Monoclinic CuIn2Cl4 from first principles

CuIn2Cl4 was modelled from MgTl2Cl4 (C2/m) by replacing Tl by In, then replacing Mg by Cu.

Method
r2SCAN+rVV10: meta-GGA DFT, gave the structure
HSE06: hybrid DFT, at the r2SCAN+rVV10 geometry
rVV10: plane-wave DFT, relaxed for itself

Computing times, on virtual CPUs of a shared AMD EPYC server
Method | k-points | One run
r2SCAN+rVV10 | 10×10×5 | 1.8 min on 1 CPU
rVV10 | 10×10×5 | 79 s on 1 CPU
r2SCAN | 10×10×5 | 70 s on 1 CPU
HSE06 | 10×10×5 | 68 s on 8 CPUs
One run is the wall time to compute the 7-atom cell from scratch, at fixed geometry with those k-points, plus any analysis of its bands, orbitals and charges, which differs between methods.

An atom moved by 1.4 Å as the cell relaxed, so its bonds may not be those that it was built with. The cell's proportions changed by 88% as it relaxed. A machine-learned potential finds that this structure, once disturbed, distorts and gains at least 48 meV per atom. HSE06 tends to make a metal's bands too wide and its moments too large, so a GGA is often nearer to measurement. The density of states is a broadened average over interpolated bands, and can be 20% or more from the value at the Fermi level itself.

Structure
The crystal is monoclinic (C2/m). Its primitive cell in POSCAR format:
CuIn2Cl4
1.0
0 -4.466 0
-5.7073 2.233 1.6377
4.6306 0 -7.892
Cu Cl In
1 4 2
Direct
0 0 0
0.9035 0.8071 0.6896
0.0965 0.1929 0.3104
0.7136 0.4272 0.122
0.2864 0.5728 0.878
0.5613 0.1226 0.7131
0.4387 0.8774 0.2869

Stability
At 0 K, r2SCAN+rVV10 finds it unstable, with imaginary vibration at the zone centre (down to 50i cm⁻¹).

Properties
Property | r2SCAN+rVV10 | HSE06 | rVV10
Formation energy (eV/atom) | −0.942 | n/a | −0.915
Volume per atom (Å³) | 23.90 | n/a | 25.34
Bulk modulus (GPa) | n/a | n/a | 23
Density of states at E_F (states/eV per atom) | 0.39 | 0.26 | 0.49
Shear modulus (GPa) | n/a | n/a | 7
Highest phonon at Γ (cm⁻¹) | 346 | n/a | 342

It has no band gap in r2SCAN+rVV10, and the states at the Fermi level are mainly In s and Cl p. It has none in HSE06 either.